Relaxed structures: TiRh5As

One point defect at a time was put into TiRh5As: Rh-on-Ti antisite; As vacancy. The perfect cell has 28 atoms. Its lattice was held, and the atoms relaxed.

TiRh5As (P4/mmm), relaxed in r2SCAN:
{"group": "P4/mmm", "cell": {"a": 3.903, "c": 6.722}, "sites": [["As", "1d", 0.5, 0.5, 0.5], ["Rh", "1c", 0.5, 0.5, 0], ["Rh", "4i", 0, 0.5, 0.2773], ["Ti", "1a", 0, 0, 0]]}

TiRh5As (P4/mmm), relaxed in PBEsol:
{"group": "P4/mmm", "cell": {"a": 3.886, "c": 6.671}, "sites": [["As", "1d", 0.5, 0.5, 0.5], ["Rh", "1c", 0.5, 0.5, 0], ["Rh", "4i", 0, 0.5, 0.2777], ["Ti", "1a", 0, 0, 0]]}

A neutral Rh-on-Ti antisite in TiRh5As (P4/mmm), 28-atom cell, relaxed in r2SCAN:
{"group": "I4/mmm", "cell": {"a": 7.806, "c": 13.444}, "sites": [["As", "8f", 0.25, 0.25, 0.25], ["Rh", "2a", 0, 0, 0], ["Rh", "8h", 0.2495, 0.2495, 0.5], ["Rh", "16n", 0, 0.2472, 0.1376], ["Rh", "16n", 0, 0.2503, 0.361], ["Ti", "2b", 0, 0, 0.5], ["Ti", "4c", 0, 0.5, 0]]}

A neutral Rh-on-Ti antisite in TiRh5As (P4/mmm), 28-atom cell, relaxed in PBEsol:
{"group": "I4/mmm", "cell": {"a": 7.772, "c": 13.342}, "sites": [["As", "8f", 0.25, 0.25, 0.25], ["Rh", "2a", 0, 0, 0], ["Rh", "8h", 0.2499, 0.2499, 0.5], ["Rh", "16n", 0, 0.247, 0.1378], ["Rh", "16n", 0, 0.2505, 0.3609], ["Ti", "2b", 0, 0, 0.5], ["Ti", "4c", 0, 0.5, 0]]}

A neutral As vacancy in TiRh5As (P4/mmm), 28-atom cell, relaxed in r2SCAN:
{"group": "I4/mmm", "cell": {"a": 7.806, "c": 13.444}, "sites": [["As", "2a", 0, 0, 0], ["As", "4c", 0, 0.5, 0], ["Rh", "4d", 0, 0.5, 0.25], ["Rh", "4e", 0, 0, 0.2532], ["Rh", "16n", 0, 0.2416, 0.3909], ["Rh", "16n", 0, 0.2508, 0.112], ["Ti", "8f", 0.25, 0.25, 0.25]]}

A neutral As vacancy in TiRh5As (P4/mmm), 28-atom cell, relaxed in PBEsol:
{"group": "I4/mmm", "cell": {"a": 7.772, "c": 13.342}, "sites": [["As", "2a", 0, 0, 0], ["As", "4c", 0, 0.5, 0], ["Rh", "4d", 0, 0.5, 0.25], ["Rh", "4e", 0, 0, 0.2528], ["Rh", "16n", 0, 0.241, 0.3917], ["Rh", "16n", 0, 0.2509, 0.1117], ["Ti", "8f", 0.25, 0.25, 0.25]]}
